Zr2WTiSe8 (C2/m)

The starting structure is that of ZrTiSe4 (P2/m), with 1/2 of the Ti replaced by W in one ordered arrangement.

Method
The geometry is from rev-vdW-DF2 (Quantum ESPRESSO, 50 Ry cutoff) under symmetry constraints.

Computing times, on virtual CPUs of a shared server
Method | k-points | One run
rev-vdW-DF2 (Quantum ESPRESSO) | 5×5×5 | 5.9 min on 8 CPUs
One run is the wall time to compute the 12-atom cell from scratch, at fixed geometry with those k-points, plus any analysis of its bands, orbitals and charges, which differs between methods.

The density of states is a broadened average over interpolated bands, and can be 20% or more from the value at the Fermi level itself.

Structure
The crystal is monoclinic (C2/m). Its primitive cell in extended XYZ format, in Å:
12
Lattice="6.205 -3.5779 0.0087 6.205 3.5779 0.0087 -0.0133 0 6.1408" pbc="T T T"
Ti 6.205 0 0.009
Se 1.989 0 1.656
Se 7.153 -1.799 4.557
Se 5.244 1.799 1.601
Se 4.203 0 4.516
Se 8.194 0 1.642
Se 7.153 1.799 4.557
Se 5.244 -1.799 1.601
Se 10.408 0 4.502
Zr 3.103 1.789 0.004
Zr 3.103 -1.789 0.004
W 0 0 0

Properties
Method | Formation energy (eV/atom) | Volume per atom (Å³) | Density of states within 0.4 eV of E_F (states/eV per atom)
rev-vdW-DF2 | −1.009 | 22.72 | 0.45

It has no band gap in rev-vdW-DF2, and the states at the Fermi level are mainly Se p and W d.